Relaxed structures: Zr2PtSi2Ge

The outermost plane of Ge on both faces of a (100) film of Zr2PtSi2Ge was replaced by Ti, Sn or Ta. The film has 24 atoms in its cell. They relaxed, at the in-plane lattice that an earlier step gave it.

A (100) film of Zr2PtSi2Ge, about 8 Å thick (on the ordered crystal's own axes), relaxed in PBEsol:
24
Lattice="6.4925 0 0 0 7.5299 0 0 0 19.0405" pbc="T T F"
Si 2.834 4.256 6.345
Ge 3.634 6.977 6.313
Si 6.281 6.885 6.446
Zr 4.881 2.349 6.647
Pt 0.418 4.419 6.638
Zr 1.685 1.485 6.773
Si 3.647 0.655 8.503
Si 0.22 3.015 8.545
Ge 3.003 3.09 8.518
Zr 4.808 5.263 8.477
Zr 1.71 6.161 8.454
Pt 6.083 0.626 8.59
Pt 0.41 4.391 10.451
Si 2.846 4.42 10.537
Si 6.273 6.78 10.495
Ge 3.49 6.855 10.522
Zr 1.685 1.498 10.564
Zr 4.783 2.396 10.586
Zr 4.807 5.25 12.267
Pt 6.074 0.654 12.403
Zr 1.612 6.114 12.393
Si 0.211 3.12 12.594
Si 3.659 0.491 12.696
Ge 2.858 3.212 12.728

A (100) film of Zr2PtSi2Ge, about 8 Å thick (on the ordered crystal's own axes), with Ti for the outermost Ge, spin-polarized, relaxed in PBEsol:
24
Lattice="6.4925 0 0 0 7.5299 0 0 0 19.4158" pbc="T T F"
Ti 4.21 6.582 6.486
Si 0.265 6.911 6.474
Si 2.773 4.387 6.605
Zr 4.832 2.51 6.843
Pt 0.319 4.469 6.815
Zr 1.67 1.675 6.908
Si 3.594 0.569 8.439
Pt 5.989 0.574 8.597
Zr 1.729 6.105 8.718
Si 0.198 3.047 8.78
Ge 2.99 3.148 8.757
Zr 4.817 5.204 8.908
Zr 1.675 1.439 10.508
Si 6.295 6.812 10.636
Zr 4.764 2.34 10.698
Ge 3.503 6.912 10.659
Pt 0.503 4.339 10.819
Si 2.898 4.334 10.977
Zr 4.823 5.44 12.508
Pt 6.173 0.704 12.601
Zr 1.66 6.274 12.573
Si 3.72 0.622 12.811
Ti 2.283 2.817 12.93
Si 6.228 3.146 12.942

A (100) film of Zr2PtSi2Ge, about 8 Å thick (on the ordered crystal's own axes), with Sn for the outermost Ge, relaxed in PBEsol:
24
Lattice="6.4925 0 0 0 7.5299 0 0 0 19.4158" pbc="T T F"
Sn 3.608 6.875 6.064
Si 2.811 4.292 6.518
Si 6.393 6.873 6.627
Zr 4.879 2.392 6.84
Pt 0.388 4.391 6.839
Zr 1.671 1.562 6.946
Si 3.629 0.599 8.566
Pt 6.066 0.64 8.735
Ge 3.014 3.116 8.742
Zr 4.819 5.277 8.682
Zr 1.696 6.134 8.672
Si 0.234 3.026 8.771
Si 6.258 6.791 10.645
Zr 1.674 1.512 10.734
Zr 4.796 2.369 10.744
Pt 0.427 4.405 10.68
Ge 3.479 6.881 10.674
Si 2.863 4.364 10.85
Zr 4.822 5.327 12.469
Pt 6.105 0.626 12.577
Zr 1.613 6.157 12.575
Si 0.1 3.108 12.789
Si 3.681 0.527 12.898
Sn 2.884 3.11 13.352

A (100) film of Zr2PtSi2Ge, about 8 Å thick (on the ordered crystal's own axes), with Ta for the outermost Ge, relaxed in PBEsol:
24
Lattice="6.4925 0 0 0 7.5299 0 0 0 19.4158" pbc="T T F"
Si 2.79 4.402 6.529
Si 0.134 6.901 6.48
Ta 4.05 6.696 6.557
Zr 4.828 2.446 6.782
Pt 0.334 4.435 6.791
Zr 1.724 1.61 6.899
Si 3.612 0.611 8.565
Pt 6.008 0.583 8.635
Ge 3.025 3.118 8.702
Zr 1.733 6.115 8.678
Si 0.195 3.036 8.75
Zr 4.805 5.226 8.874
Zr 1.687 1.461 10.542
Zr 4.76 2.35 10.738
Si 6.298 6.801 10.666
Ge 3.467 6.883 10.714
Pt 0.485 4.348 10.781
Si 2.88 4.376 10.85
Zr 4.769 5.375 12.516
Pt 6.158 0.67 12.625
Zr 1.664 6.211 12.633
Si 3.703 0.637 12.887
Ta 2.443 2.931 12.859
Si 6.358 3.136 12.936
